Crystal record: Mn2Co4Pd (R3m)

This crystal was built from Fe2Co4Pd (R3m; itself made from Co by substitution) by replacing Fe by Mn.

How was it computed?
The geometry is from PBEsol (VASP, 500 eV cutoff) under symmetry constraints. Values from the machine-learned potential MACE-MPA-0 follow a separate relaxation.

Computing times, on virtual CPUs of a shared AMD EPYC server
Method | k-points | One run
PBEsol (VASP) | 16×16×16 | 7 min on 16 CPUs
MACE-MPA-0 | n/a | under 1 s on 1 CPU
One run is the wall time to compute the 7-atom cell from scratch, at fixed geometry with those k-points, plus any analysis of its bands, orbitals and charges, which differs between methods.

The formation energy's elemental references include antiferromagnetic fcc Mn. The density of states is a broadened average over interpolated bands, and can be 20% or more from the value at the Fermi level itself. The spins were started parallel, and another order may lie lower.

What does the calculation predict?
Property | PBEsol | MACE-MPA-0
Formation energy (eV/atom) | 0.095 | 0.110
Spin moment per atom (μB) | 0.96 | n/a
Volume per atom (Å³) | 11.02 | 11.79
Bulk modulus (GPa) | n/a | 138
Density of states at E_F (states/eV per atom) | 1.24 | n/a

It has no band gap in PBEsol, and the states at the Fermi level are mainly Co d and Mn d.

What is known of its stability?
At 0 K, MACE-MPA-0 finds no imaginary vibration at the zone centre. In PBEsol it is unstable against its elements.

Where are the atoms?
The crystal is trigonal (R3m). Its primitive cell in POSCAR format:
Mn2Co4Pd
1.0
-1.2527 2.1697 0
1.2527 2.1697 0
-1.2527 -0.7232 -14.1925
Mn Co Pd
2 4 1
Direct
0.1405 0.7191 0.5786
0.4284 0.1431 0.7147
0.0018 0.9964 0.9946
0.2898 0.4203 0.1305
0.8528 0.2944 0.4415
0.7153 0.5694 0.8541
0.5713 0.8573 0.286